Trigonal AgLi7O4 from first principles

This crystal was modelled from AgCu7O4 (R-3m; itself made from Cu2O by substitution) by replacing Cu by Li.

Structure relaxed by PBE in the program Quantum ESPRESSO. Relaxed separately: the machine-learned potential MACE-MPA-0.

Computing times, on virtual CPUs of a shared server
Method | k-points | One run
PBE (Quantum ESPRESSO) | 5×5×5 | 2 min on 6 CPUs
MACE-MPA-0 | n/a | under 1 s on 1 CPU
One run is the wall time to compute the 12-atom cell from scratch, at fixed geometry with those k-points, plus any analysis of its bands, orbitals and charges, which differs between methods.

A machine-learned potential finds that this structure, once disturbed, distorts and gains at least 163 meV per atom. In PBE, the valence edge lies off the points of symmetry and was only roughly located, which at times puts the hole mass 10% or more off.

The crystal is trigonal, R-3m (No. 166, hexagonal axes), with a = 6.008 Å, c = 14.781 Å. Its sites are O 6c (0, 0, 0.1227), 6c (0, 0, 0.3600); Li 9d (0, 1/2, 1/2), 3a (0, 0, 0), 9e (0, 1/2, 0); Ag 3b (0, 0, 1/2).

Band gap (eV): PBE gives 2.20
Formation energy (eV/atom): PBE gives −1.418, MACE-MPA-0 gives −1.445
Volume per atom (Å³): PBE gives 12.83, MACE-MPA-0 gives 13.49
Harmonic-mean electron mass (m_e): PBE gives 0.864
Harmonic-mean hole mass (m_e): PBE gives 2.10

In PBE the gap is indirect; the valence edge is mainly O p.

At 0 K, MACE-MPA-0 finds it unstable, with imaginary vibration at the zone centre (down to 90i cm⁻¹).